Relaxed structures: Ta2Mo2Co11Ni

Biaxial strain was applied to Ta2Mo2Co11Ni in the (001) plane. Positive strain is tensile. Indices refer to the conventional cell of the ordered crystal (Amm2). On the hexagonal axes of the simpler crystal in which Co and Ni aren't told apart, (001) is of the type {10-10}. The atoms and the rest of the lattice relaxed, so that the only stress is the imposed one.

Ta2Mo2Co11Ni (Amm2), -0.75% biaxial strain in the (001) plane, spin-polarized, relaxed in PBEsol (VASP):
{"group": "Amm2", "cell": {"a": 8.077, "b": 5.041, "c": 8.812}, "sites": [["Co", "2a", 0, 0, 0.8375], ["Co", "4c", 0.2506, 0, 0.1577], ["Co", "4d", 0, 0.2425, 0.0804], ["Co", "4e", 0.5, 0.2434, 0.0816], ["Co", "8f", 0.2495, 0.237, 0.9215], ["Mo", "4c", 0.2477, 0, 0.6658], ["Ni", "2b", 0.5, 0, 0.8384], ["Ta", "2a", 0, 0, 0.3327], ["Ta", "2b", 0.5, 0, 0.3345]]}

Ta2Mo2Co11Ni (Amm2), -1.5% biaxial strain in the (001) plane, spin-polarized, relaxed in PBEsol (VASP):
{"group": "Amm2", "cell": {"a": 8.016, "b": 5.003, "c": 8.867}, "sites": [["Co", "2a", 0, 0, 0.8376], ["Co", "4c", 0.2506, 0, 0.1573], ["Co", "4d", 0, 0.2428, 0.08], ["Co", "4e", 0.5, 0.2437, 0.081], ["Co", "8f", 0.2495, 0.2375, 0.9221], ["Mo", "4c", 0.2479, 0, 0.6666], ["Ni", "2b", 0.5, 0, 0.8386], ["Ta", "2a", 0, 0, 0.3319], ["Ta", "2b", 0.5, 0, 0.3336]]}

Ta2Mo2Co11Ni (Amm2), -2.25% biaxial strain in the (001) plane, spin-polarized, relaxed in PBEsol (VASP):
{"group": "Amm2", "cell": {"a": 7.955, "b": 4.965, "c": 8.924}, "sites": [["Co", "2a", 0, 0, 0.8377], ["Co", "4c", 0.2506, 0, 0.1569], ["Co", "4d", 0, 0.2432, 0.0795], ["Co", "4e", 0.5, 0.2439, 0.0804], ["Co", "8f", 0.2496, 0.238, 0.9227], ["Mo", "4c", 0.2481, 0, 0.6676], ["Ni", "2b", 0.5, 0, 0.839], ["Ta", "2a", 0, 0, 0.331], ["Ta", "2b", 0.5, 0, 0.3325]]}

Ta2Mo2Co11Ni (Amm2), -2.25% biaxial strain in the (001) plane, other dimensions held, spin-polarized, relaxed in PBEsol (VASP):
{"group": "Amm2", "cell": {"a": 7.955, "b": 4.965, "c": 8.761}, "sites": [["Co", "2a", 0, 0, 0.8376], ["Co", "4c", 0.2506, 0, 0.1576], ["Co", "4d", 0, 0.2425, 0.0801], ["Co", "4e", 0.5, 0.2433, 0.0811], ["Co", "8f", 0.2496, 0.2375, 0.9218], ["Mo", "4c", 0.248, 0, 0.6665], ["Ni", "2b", 0.5, 0, 0.8386], ["Ta", "2a", 0, 0, 0.3322], ["Ta", "2b", 0.5, 0, 0.3338]]}
